Monoclinic Pb2Cd2SnSe5 from first principles

This crystal was modelled from Pb2Cd2ZnSe5 (Cm; itself made from CdSe by substitution) by replacing Zn by Sn.

The geometry is from HSE06 (VASP, 450 eV cutoff) under symmetry constraints. Values from r2SCAN (VASP) and the machine-learned potential MACE-MPA-0 follow a separate relaxation.

Computing times, on virtual CPUs of a shared Intel Xeon server
Method | k-points | One run
HSE06 (VASP) | 3×3×3 | 6.8 min on 16 CPUs
r2SCAN (VASP) | 6×6×6 | 3.3 min on 12 CPUs
MACE-MPA-0 | n/a | under 1 s on 1 CPU
One run is the wall time to compute the 10-atom cell from scratch, at fixed geometry with those k-points, plus any analysis of its bands, orbitals and charges, which differs between methods. Semilocal runs correct the energies, forces and stresses of HSE06 (VASP) for a coarse k-mesh, and a single run's time leaves them out.

An atom moved by 0.8 Å as the cell relaxed, so its bonds may not be those that it was built with. The cell's proportions changed by 119% as it relaxed. A machine-learned potential finds that this structure, once disturbed, distorts and gains at least 7 meV per atom. Spin-orbit coupling is left out of the properties listed below, though the crystal holds Pb. The HSE06 k-mesh is coarse, which can put its gap about 0.1 eV off.

The crystal is monoclinic (C2/m). Its primitive cell in fractional coordinates:
a, b, c = 4.217, 9.395, 7.288 Å; α, β, γ = 97.29°, 106.82°, 102.97°
Sn 0.35 0.175 0.525
Se 0.85 0.675 0.025
Se 0.0544 0.2896 0.8193
Se 0.2295 0.8589 0.6001
Se 0.4705 0.4911 0.4499
Se 0.6456 0.0604 0.2307
Cd 0.1538 0.5813 0.7262
Cd 0.5462 0.7687 0.3238
Pb 0.9444 0.9701 0.9186
Pb 0.7556 0.3799 0.1314

At 0 K, MACE-MPA-0 finds it unstable, with imaginary vibration in a supercell of 80 atoms (down to 28i cm⁻¹).

Method | Band gap (eV) | Formation energy (eV/atom) | Volume per atom (Å³) | Bulk modulus (GPa)
HSE06 | 0.68 | −0.550 | 26.36 | n/a
r2SCAN | 0.44 | −0.598 | 26.43 | n/a
MACE-MPA-0 | n/a | −0.502 | 26.91 | 48

In HSE06 the gap is indirect. PBEsol in the program VASP disagrees on the band gap, giving 0.08 eV.